Relaxed structures: Ga2Al4P3As3

In Ga2Al4P3As3, one P atom in 6 (site 3 of 3) was replaced by N, Si or Sb. All runs used one cell of 24 atoms, in which the atoms and the lattice relaxed.

Ga2Al4P3As3 (started in Cm), relaxed in r2SCAN+D3(BJ)-ATM:
24
Lattice="-2.2653 -3.9286 6.4135 2.2654 -3.9285 -6.4134 10.1938 -1.9644 0" pbc="T T T"
Al 12.411 -5.893 -6.382
As 4.534 -3.928 -5.599
Al 7.874 -5.893 -3.235
Al 4.599 -3.929 -3.177
As 3.415 -5.893 -2.415
As 10.164 -5.892 -2.412
P 6.819 -3.929 -2.386
Al 6.79 -7.857 0.007
Ga 3.443 -5.893 0.007
Al 10.146 -5.893 0.032
Al 6.79 -3.929 0.007
Ga 3.443 -1.964 0.007
P 9.037 -7.857 0.792
P 5.678 -5.893 0.796
As 2.269 -3.928 0.815
P 9.037 -3.929 0.792
P 5.678 -1.965 0.796
Ga 9.054 -7.857 3.159
Al 5.609 -5.893 3.178
Al 2.333 -3.929 3.236
Ga 9.054 -3.928 3.159
As 1.149 -5.893 3.999
As 7.899 -5.892 4.002
P 4.553 -3.929 4.027

N substituting for P (site 3 of 3) in Ga2Al4P3As3 (Cm), 1 in 6, relaxed in r2SCAN:
24
Lattice="-2.2337 -3.8741 6.3223 2.2317 -3.8777 -6.3252 10.0446 -1.9354 -0.0014" pbc="T T T"
Al 2.226 -3.88 -6.255
As 4.522 -3.878 -5.423
Al 7.615 -5.568 -3.094
Al 4.846 -3.887 -3.008
As 3.347 -5.751 -2.422
As 9.934 -5.761 -2.385
N 6.702 -3.879 -2.361
As 3.46 -1.992 -2.375
Al 6.674 -3.874 -0.295
Al 6.659 -7.752 -0.007
Ga 3.388 -5.826 -0.016
Al 10.005 -5.813 0.031
Ga 3.407 -1.926 0.014
P 8.845 -3.871 0.689
P 8.903 -7.754 0.773
P 5.596 -5.8 0.789
As 2.241 -3.875 0.807
P 5.606 -1.951 0.802
Ga 8.799 -3.85 3.049
Ga -1.059 -5.843 3.112
Al 5.403 -6.052 3.236
Al 2.288 -3.855 3.211
As 7.763 -5.863 3.957
P 4.504 -3.867 3.958

N substituting for P (site 3 of 3) in Ga2Al4P3As3 (Cm), 1 in 6, relaxed in PBEsol (doubtful: it relaxed to a cell whose proportions differ from the given one's by over 8%):
24
Lattice="-2.2312 -3.8686 6.3126 2.2284 -3.8735 -6.3167 10.0272 -1.9318 -0.0032" pbc="T T T"
Al 2.221 -3.876 -6.243
As 4.516 -3.871 -5.411
Al 7.597 -5.555 -3.092
Al 4.84 -3.883 -3
As 3.326 -5.736 -2.427
As 9.916 -5.749 -2.383
N 6.693 -3.876 -2.358
As 3.458 -1.988 -2.37
Al 6.661 -3.87 -0.305
Al 6.642 -7.743 -0.01
Ga 3.384 -5.818 -0.022
Al 9.989 -5.805 0.033
Ga 3.404 -1.922 0.017
P 8.825 -3.866 0.683
P 8.883 -7.744 0.769
P 5.587 -5.788 0.787
As 2.242 -3.87 0.809
P 5.6 -1.955 0.802
Ga 8.768 -3.845 3.036
Ga -1.052 -5.837 3.103
Al 5.386 -6.052 3.229
Al 2.29 -3.842 3.212
As 7.748 -5.86 3.948
P 4.511 -3.862 3.949

N substituting for P (site 3 of 3) in Ga2Al4P3As3 (Cm), 1 in 6, relaxed in r2SCAN+D3(BJ)-ATM:
24
Lattice="-2.2256 -3.8604 6.3 2.2236 -3.8643 -6.303 10.0095 -1.9286 -0.001" pbc="T T T"
Al 2.218 -3.866 -6.233
As 4.505 -3.865 -5.403
Al 7.587 -5.547 -3.083
Al 4.828 -3.875 -2.996
As 3.331 -5.73 -2.415
As 9.899 -5.741 -2.376
N 6.679 -3.866 -2.352
As 3.448 -1.985 -2.367
Al 6.65 -3.861 -0.295
Al 6.635 -7.725 -0.007
Ga 3.377 -5.806 -0.017
Al 9.97 -5.792 0.031
Ga 3.396 -1.919 0.015
P 8.813 -3.857 0.686
P 8.872 -7.727 0.771
P 5.577 -5.778 0.788
As 2.234 -3.861 0.805
P 5.588 -1.947 0.801
Ga 8.767 -3.837 3.038
Ga -1.054 -5.822 3.101
Al 5.383 -6.032 3.224
Al 2.281 -3.84 3.2
As 7.736 -5.843 3.943
P 4.492 -3.854 3.943

Si substituting for P (site 3 of 3) in Ga2Al4P3As3 (Cm), 1 in 6, spin-polarized, relaxed in r2SCAN:
24
Lattice="-2.246 -3.956 6.4595 2.2731 -3.9645 -6.4552 10.2624 -2.0152 0.0321" pbc="T T T"
Al 7.948 -5.989 -3.239
Al 4.61 -3.936 -3.217
As 10.256 -6.001 -2.395
As 3.467 -5.948 -2.41
Si 6.867 -4 -2.374
Al 6.855 -7.947 0.032
Ga 3.498 -5.944 0.029
Ga 3.479 -1.991 0.019
Al 10.227 -5.977 0.068
Al 6.866 -3.982 0.064
Al 10.197 -2.018 0.054
P 9.113 -7.956 0.829
As 2.293 -7.928 0.798
P 5.736 -5.966 0.82
As 2.299 -3.97 0.83
P 5.721 -2.006 0.819
P 9.123 -4.001 0.861
Ga 9.118 -7.948 3.213
Al 5.664 -5.929 3.207
Ga -1.095 -1.983 3.201
Al 2.378 -3.964 3.27
As 1.154 -5.931 4.032
As 7.966 -5.968 4.054
P 4.602 -3.985 4.078

Si substituting for P (site 3 of 3) in Ga2Al4P3As3 (Cm), 1 in 6, spin-polarized, relaxed in PBEsol (doubtful: it relaxed to a cell whose proportions differ from the given one's by over 8%):
24
Lattice="-2.2423 -3.9533 6.4557 2.2656 -3.9543 -6.4481 10.2321 -2.007 0.0314" pbc="T T T"
Al 7.915 -5.973 -3.242
Al 4.606 -3.93 -3.216
As 10.221 -5.982 -2.393
As 3.454 -5.932 -2.405
Si 6.855 -3.985 -2.359
Al 6.831 -7.931 0.035
Ga 3.489 -5.934 0.03
Ga 3.471 -1.988 0.018
Al 10.19 -5.961 0.07
Al 6.842 -3.975 0.068
Al 10.161 -2.012 0.052
As 2.284 -7.914 0.796
P 9.084 -7.939 0.834
P 5.717 -5.952 0.82
As 2.292 -3.963 0.83
P 5.703 -1.999 0.816
P 9.093 -3.989 0.868
Ga 9.086 -7.932 3.21
Al 5.632 -5.925 3.199
Ga -1.095 -1.984 3.201
Al 2.376 -3.958 3.271
As 7.935 -5.955 4.048
As 1.147 -5.924 4.03
P 4.596 -3.975 4.08

Si substituting for P (site 3 of 3) in Ga2Al4P3As3 (Cm), 1 in 6, spin-polarized, relaxed in r2SCAN+D3(BJ)-ATM:
24
Lattice="-2.2357 -3.9375 6.4332 2.2645 -3.956 -6.4344 10.2247 -2.0106 0.0321" pbc="T T T"
Al 7.921 -5.973 -3.233
Al 4.593 -3.922 -3.21
As 10.22 -5.986 -2.389
As 3.455 -5.929 -2.406
Si 6.841 -3.998 -2.366
Al 6.832 -7.921 0.028
Ga 3.487 -5.923 0.024
Ga 3.468 -1.983 0.018
Al 10.19 -5.958 0.065
Al 6.842 -3.967 0.063
Al 10.159 -2.013 0.054
As 2.286 -7.901 0.788
P 9.082 -7.931 0.823
P 5.716 -5.947 0.814
As 2.292 -3.956 0.824
P 5.702 -2 0.815
P 9.09 -3.99 0.858
Ga 9.087 -7.921 3.197
Al 5.64 -5.909 3.194
Ga -1.091 -1.975 3.188
Al 2.373 -3.946 3.257
As 1.151 -5.906 4.013
As 7.935 -5.95 4.036
P 4.589 -3.97 4.063

Sb substituting for P (site 3 of 3) in Ga2Al4P3As3 (Cm), 1 in 6, relaxed in r2SCAN:
24
Lattice="-2.2991 -3.9829 6.5057 2.299 -3.9837 -6.5062 10.3334 -1.9914 -0.0044" pbc="T T T"
Al 8.067 -6.101 -3.33
Al 4.471 -3.974 -3.302
As 3.474 -6.003 -2.431
As 10.351 -6.003 -2.448
Sb 6.901 -3.983 -2.427
Al 6.898 -7.967 0.009
Ga 3.495 -5.966 0.015
Al 10.281 -5.976 0.028
Ga 3.486 -2.001 0.006
Al 10.262 -1.991 0.005
Al 6.903 -3.983 0.159
As 2.271 -7.965 0.77
P 9.16 -7.965 0.802
P 5.76 -5.977 0.801
As 2.299 -3.985 0.825
P 9.195 -3.985 0.849
P 5.758 -1.99 0.802
Ga 9.14 -7.949 3.201
Al 5.747 -5.847 3.166
Ga -1.099 -2.011 3.24
Al 2.371 -3.99 3.271
As 8.008 -5.947 4.045
As 1.112 -5.943 4.054
P 4.607 -3.982 4.087

Sb substituting for P (site 3 of 3) in Ga2Al4P3As3 (Cm), 1 in 6, relaxed in PBEsol (doubtful: it relaxed to a cell whose proportions differ from the given one's by over 8%):
24
Lattice="-2.2965 -3.9766 6.4969 2.2963 -3.9777 -6.4976 10.3142 -1.9885 -0.007" pbc="T T T"
Al 8.052 -6.094 -3.331
Al 4.465 -3.966 -3.302
As 3.473 -5.995 -2.427
As 10.335 -5.996 -2.449
Sb 6.893 -3.977 -2.421
Al 6.886 -7.956 0.011
Ga 3.489 -5.956 0.014
Al 10.257 -5.967 0.025
Ga 3.48 -1.999 0.003
Al 10.239 -1.989 0.002
Al 6.891 -3.977 0.163
As 2.269 -7.953 0.762
P 9.144 -7.954 0.803
P 5.746 -5.97 0.794
As 2.294 -3.979 0.821
P 5.743 -1.986 0.796
P 9.178 -3.979 0.851
Ga 9.118 -7.936 3.194
Al 5.731 -5.836 3.155
Ga -1.093 -2.009 3.237
Al 2.371 -3.986 3.266
As 1.105 -5.932 4.047
As 7.99 -5.936 4.036
P 4.599 -3.976 4.086

Sb substituting for P (site 3 of 3) in Ga2Al4P3As3 (Cm), 1 in 6, relaxed in r2SCAN+D3(BJ)-ATM:
24
Lattice="-2.2909 -3.9687 6.4825 2.2908 -3.9695 -6.4831 10.2961 -1.9843 -0.0046" pbc="T T T"
Al 8.039 -6.08 -3.319
Al 4.454 -3.959 -3.292
As 3.463 -5.982 -2.422
As 10.314 -5.982 -2.439
Sb 6.877 -3.969 -2.417
Al 6.873 -7.939 0.01
Al 10.244 -5.955 0.027
Ga 3.483 -5.945 0.015
Ga 3.474 -1.994 0.005
Al 10.225 -1.984 0.004
Al 6.879 -3.969 0.16
As 2.263 -7.937 0.766
P 9.127 -7.937 0.8
P 5.738 -5.956 0.797
As 2.29 -3.971 0.821
P 9.162 -3.971 0.846
P 5.736 -1.982 0.798
Ga 9.106 -7.92 3.19
Al 5.726 -5.826 3.154
Ga -1.094 -2.004 3.229
Al 2.363 -3.977 3.259
As 1.107 -5.921 4.039
As 7.979 -5.925 4.031
P 4.59 -3.968 4.074
